Relaxed structures: Ni3Fe

The amount of Ga in strained Ni3Fe was varied, by putting it in place of one Fe atom in cells of 32 and 16 atoms. In each cell the atoms and the lattice normal to the strained plane relaxed.

Ni3Fe (P4/mmm), under +2.4% of biaxial strain in the (001) plane, spin-polarized, relaxed in PBEsol (VASP):
{"group": "P4/mmm", "cell": {"a": 3.57, "c": 3.392}, "sites": [["Fe", "1a", 0, 0, 0], ["Ni", "1c", 0.5, 0.5, 0], ["Ni", "2e", 0, 0.5, 0.5]]}

Ga substituting for Fe in Ni3Fe (P4/mmm), under +2.4% of biaxial strain in the (001) plane, 12.5% Ga, spin-polarized, relaxed in PBEsol (VASP):
{"group": "I4/mmm", "cell": {"a": 7.14, "c": 13.586}, "sites": [["Fe", "2b", 0, 0, 0.5], ["Fe", "4c", 0, 0.5, 0], ["Fe", "4d", 0, 0.5, 0.25], ["Fe", "4e", 0, 0, 0.2499], ["Ga", "2a", 0, 0, 0], ["Ni", "8f", 0.25, 0.25, 0.25], ["Ni", "8h", 0.2469, 0.2469, 0.5], ["Ni", "16n", 0, 0.2494, 0.3745], ["Ni", "16n", 0, 0.2531, 0.1261]]}

Ga substituting for Fe in Ni3Fe (P4/mmm), under +2.4% of biaxial strain in the (001) plane, 25% Ga, spin-polarized, relaxed in PBEsol (VASP):
{"group": "I4/mmm", "cell": {"a": 7.14, "c": 6.807}, "sites": [["Fe", "2b", 0, 0, 0.5], ["Fe", "4c", 0, 0.5, 0], ["Ga", "2a", 0, 0, 0], ["Ni", "8h", 0.2474, 0.2474, 0.5], ["Ni", "16n", 0, 0.2524, 0.2515]]}
